Magnetic moments of Tb3Ni3As4 (I-43d)

The starting structure is that of Pr3Pt3Sb4 (I-43d), with Pr replaced by Tb, Pt replaced by Ni, and Sb replaced by As.

Method
VASP relaxed the atoms and the lattice in PBE, with PBE PAW potentials (Ni_pv, As, Tb_3), a 520 eV cutoff, Gaussian smearing of 0.1 eV and 4×4×4 k-points along the computed cell's own vectors. The spins are collinear and spin–orbit coupling is left out, so no moment has an orbital part. An atom's moment is the part within a sphere round it, so the atoms' moments needn't add up to the cell's.

Computing times, on virtual CPUs of a shared Intel Xeon server
Method | k-points | Work | Runs | Total CPU time
PBE (VASP) | 4×4×4 | 1 cell of 20 atoms, relaxed | 5 | 2 h
A total includes any relaxation, mostly from another method's geometry, and further runs for band edges, spin states, other properties or references, whose cells and meshes can differ.

The 4f electrons of Tb are frozen in the core, as in Tb³⁺, so no computed moment includes theirs. By Hund's rules the free ion has 9 μB, from spin and orbit together, and a crystal's field can lower that. The PBE formation energy is against the pure elements, each relaxed by the same method, and has no fitted corrections. In a test on known compounds, such values lay typically 0.05 eV per atom from measured enthalpies, and over 0.18 in one case of ten. It doesn't show whether the crystal is stable against other compounds.

Structure
The crystal is cubic, I-43d (No. 220), with a = 9.056 Å. These and the sites are of the conventional cell, and the computed one has 20 atoms.

Element | Site | Position | Spin moment in PBE, without the 4f electrons of Tb (μB)
Ni | 12b | 0, 1/4, 0.8750 | 0.00
As | 16c | 0.0684, 0.0684, 0.0684 | 0.00
Tb | 12a | 0, 1/4, 0.3750 | 0.00

Results
Property | Method and value
Net spin moment of the 20-atom cell, without the 4f electrons of Tb | PBE gives 0.00 μB
Formation energy | PBE gives −0.911 eV/atom
Volume | PBE gives 18.57 Å³ per atom

In PBE the state given has no atom with a moment of 0.1 μB or more, and no gap or one of under 0.1 eV. Its spins started with sizes of 1.5 μB on Ni. The crystal was first relaxed from a start with parallel spins, and two other patterns of signs were then tried at that geometry. Both ended with much the same moments as the first. An order that wasn't tried may lie lower. The relaxation kept the symmetry of the atoms and their starting spins. Any distortions of under 0.02 Å were then averaged out.